Monoclinic KCoAs3O9 from first principles

The starting structure is that of KMgP3O9 (P-6c2), with Mg replaced by Co, and P replaced by As.

Method
VASP relaxed the atoms and the lattice in PBE+U, with PBE PAW potentials (O, K_sv, Co, As), a 520 eV cutoff, Gaussian smearing of 0.05 eV, U = 3.32 eV on Co d and 4×4×2 k-points along the computed cell's own vectors. r2SCAN was run once at that geometry, with no U, from the same starting spins. The spins are collinear and spin–orbit coupling is left out, so no moment has an orbital part. An atom's moment is the part within a sphere round it, so the atoms' moments needn't add up to the cell's. In a test, such moments on V to Ni lay typically 0.2 to 0.4 μB from measured ordered moments. In a test, a search of spin orders like the one below ended with antiparallel spins for three in four known antiferromagnets, and with parallel ones for seven in eight ferromagnets.

Computing times, on virtual CPUs of a shared server
Method | k-points | Work | Runs | Total CPU time
PBE+U (VASP) | 4×4×2 | 1 cell of 28 atoms, relaxed | 17 | 20 h
r2SCAN (VASP) | 4×4×2 | 1 cell of 28 atoms, fixed geometry | 1 | 4.9 h
A total includes any relaxation, mostly from another method's geometry, and further runs for band edges, spin states, other properties or references, whose cells and meshes can differ.

The PBE+U formation energy is against the pure elements, each relaxed by the same method but with no U on Co. It includes the fitted corrections of Wang et al. (2021) that the Materials Project uses: −0.687 eV for each O and −1.638 eV for each Co. In a test on known compounds, such values lay typically 0.05 eV per atom from measured enthalpies, and over 0.18 in one case of ten. It doesn't show whether the crystal is stable against other compounds.

Structure
The crystal is monoclinic, Cc (No. 9), with a = 12.129 Å, b = 7.061 Å, c = 10.352 Å, β = 90.8°. These and the sites are of the conventional cell, and the computed one has 28 atoms.

Element | Site | Position | Spin moment in PBE+U (μB) | Spin moment in r2SCAN (μB)
O | 4a | 0.0278, 0.6211, 0.0888 | 0.03 | 0.04
O | 4a | 0.0625, 0.6350, 0.3646 | 0.02 | 0.03
O | 4a | 0.2883, 0.5997, 0.1266 | 0.02 | 0.03
O | 4a | 0.1550, 0.2554, 0.1159 | 0.02 | 0.02
O | 4a | 0.2977, 0.6339, 0.4044 | 0.02 | 0.03
O | 4a | 0.1680, 0.2420, 0.3960 | 0.02 | 0.03
O | 4a | 0.3639, 0.2271, 0.2575 | 0.01 | 0.01
O | 4a | 0.4332, 0.1613, 3/4 | 0.01 | 0.01
O | 4a | 0.2032, 0.0701, 0.7403 | 0.01 | 0.01
K | 4a | 0.0005, 0.0050, 0.9995 | 0.00 | 0.00
Co | 4a | 0.1659, 0.4981, 0.4990 | 2.75 | 2.72
As | 4a | 0.4819, 0.0763, 0.2379 | 0.01 | 0.01
As | 4a | 0.2187, 0.1826, 0.2518 | 0.01 | 0.01
As | 4a | 0.2973, 0.7368, 0.2583 | 0.01 | 0.01

Results
Property | Method and value
Net spin moment of the 28-atom cell | PBE+U gives 6.00 μB, r2SCAN gives 6.00 μB
Formation energy | PBE+U gives −1.711 eV/atom
Volume | PBE+U gives 15.83 Å³ per atom

In PBE+U the state given has parallel spins, and a gap at the computed k-points. Its spins started with sizes of 4 μB on Co. The crystal was first relaxed from a start with parallel spins, and one other pattern of signs was then tried at that geometry. The first state was taken further. The other had antiparallel spins that cancel, and lay 49 meV per atom of Co above it. An order that wasn't tried may lie lower. While the symmetry was kept, the lowest of these states had partly filled d levels and no gap. So it was relaxed again with no symmetry, which lets the d orbitals fill otherwise. That lowered it by 58 meV per atom, and gave the structure and values here. The orders weren't compared again. Any distortions of under 0.02 Å were then averaged out. The crystal started in the space group P-6c2 and ended in Cc. That change may belong to this one state at 0 K, and need not be seen in a sample.